Relaxed structures: Mg3BN3

In Mg3BN3, every B atom was replaced by Al, Ga or In. Each began in the structure of Mg3BN3, and the atoms and the lattice relaxed within its symmetry.

Mg3AlN3 (P4/mmm), relaxed in PBEsol (our DFT code):
{"group": "P4/mmm", "cell": {"a": 3.11, "c": 8.543}, "sites": [["Al", "1b", 0, 0, 0.5], ["Mg", "1a", 0, 0, 0], ["Mg", "2h", 0.5, 0.5, 0.2402], ["N", "1c", 0.5, 0.5, 0], ["N", "2g", 0, 0, 0.2939]]}

Mg3AlN3 (P4/mmm), relaxed in TPSS (VASP):
{"group": "P4/mmm", "cell": {"a": 3.126, "c": 8.577}, "sites": [["Al", "1b", 0, 0, 0.5], ["Mg", "1a", 0, 0, 0], ["Mg", "2h", 0.5, 0.5, 0.24], ["N", "1c", 0.5, 0.5, 0], ["N", "2g", 0, 0, 0.2947]]}

Mg3AlN3 (P4/mmm), relaxed in HSE06 (our DFT code):
{"group": "P4/mmm", "cell": {"a": 3.115, "c": 8.59}, "sites": [["Al", "1b", 0, 0, 0.5], ["Mg", "1a", 0, 0, 0], ["Mg", "2h", 0.5, 0.5, 0.2359], ["N", "1c", 0.5, 0.5, 0], ["N", "2g", 0, 0, 0.2982]]}

Mg3AlN3 (P4/mmm), relaxed in HISS (our DFT code):
{"group": "P4/mmm", "cell": {"a": 3.108, "c": 8.583}, "sites": [["Al", "1b", 0, 0, 0.5], ["Mg", "1a", 0, 0, 0], ["Mg", "2h", 0.5, 0.5, 0.2341], ["N", "1c", 0.5, 0.5, 0], ["N", "2g", 0, 0, 0.3002]]}

Mg3GaN3 (P4/mmm), relaxed in PBEsol (our DFT code):
{"group": "P4/mmm", "cell": {"a": 3.106, "c": 8.598}, "sites": [["Ga", "1b", 0, 0, 0.5], ["Mg", "1a", 0, 0, 0], ["Mg", "2h", 0.5, 0.5, 0.2391], ["N", "1c", 0.5, 0.5, 0], ["N", "2g", 0, 0, 0.2923]]}

Mg3GaN3 (P4/mmm), relaxed in TPSS (VASP):
{"group": "P4/mmm", "cell": {"a": 3.12, "c": 8.659}, "sites": [["Ga", "1b", 0, 0, 0.5], ["Mg", "1a", 0, 0, 0], ["Mg", "2h", 0.5, 0.5, 0.2387], ["N", "1c", 0.5, 0.5, 0], ["N", "2g", 0, 0, 0.2911]]}

Mg3GaN3 (P4/mmm), relaxed in HSE06 (our DFT code):
{"group": "P4/mmm", "cell": {"a": 3.118, "c": 8.653}, "sites": [["Ga", "1b", 0, 0, 0.5], ["Mg", "1a", 0, 0, 0], ["Mg", "2h", 0.5, 0.5, 0.2339], ["N", "1c", 0.5, 0.5, 0], ["N", "2g", 0, 0, 0.2962]]}

Mg3GaN3 (P4/mmm), relaxed in HISS (our DFT code):
{"group": "P4/mmm", "cell": {"a": 3.111, "c": 8.634}, "sites": [["Ga", "1b", 0, 0, 0.5], ["Mg", "1a", 0, 0, 0], ["Mg", "2h", 0.5, 0.5, 0.2324], ["N", "1c", 0.5, 0.5, 0], ["N", "2g", 0, 0, 0.2984]]}

Mg3InN3 (P4/mmm), relaxed in PBEsol (our DFT code):
{"group": "P4/mmm", "cell": {"a": 3.11, "c": 9.015}, "sites": [["In", "1b", 0, 0, 0.5], ["Mg", "1a", 0, 0, 0], ["Mg", "2h", 0.5, 0.5, 0.2308], ["N", "1c", 0.5, 0.5, 0], ["N", "2g", 0, 0, 0.2749]]}

Mg3InN3 (P4/mmm), relaxed in TPSS (VASP):
{"group": "P4/mmm", "cell": {"a": 3.122, "c": 9.086}, "sites": [["In", "1b", 0, 0, 0.5], ["Mg", "1a", 0, 0, 0], ["Mg", "2h", 0.5, 0.5, 0.2304], ["N", "1c", 0.5, 0.5, 0], ["N", "2g", 0, 0, 0.2728]]}

Mg3InN3 (P4/mmm), relaxed in HSE06 (our DFT code):
{"group": "P4/mmm", "cell": {"a": 3.119, "c": 9.042}, "sites": [["In", "1b", 0, 0, 0.5], ["Mg", "1a", 0, 0, 0], ["Mg", "2h", 0.5, 0.5, 0.228], ["N", "1c", 0.5, 0.5, 0], ["N", "2g", 0, 0, 0.2785]]}

Mg3InN3 (P4/mmm), relaxed in HISS (our DFT code):
{"group": "P4/mmm", "cell": {"a": 3.113, "c": 9.017}, "sites": [["In", "1b", 0, 0, 0.5], ["Mg", "1a", 0, 0, 0], ["Mg", "2h", 0.5, 0.5, 0.2266], ["N", "1c", 0.5, 0.5, 0], ["N", "2g", 0, 0, 0.2809]]}

Mg3InN3 (P4/mmm), relaxed in LDA (SIESTA):
{"group": "P4/mmm", "cell": {"a": 3.09, "c": 8.99}, "sites": [["In", "1b", 0, 0, 0.5], ["Mg", "1a", 0, 0, 0], ["Mg", "2h", 0.5, 0.5, 0.231], ["N", "1c", 0.5, 0.5, 0], ["N", "2g", 0, 0, 0.274]]}
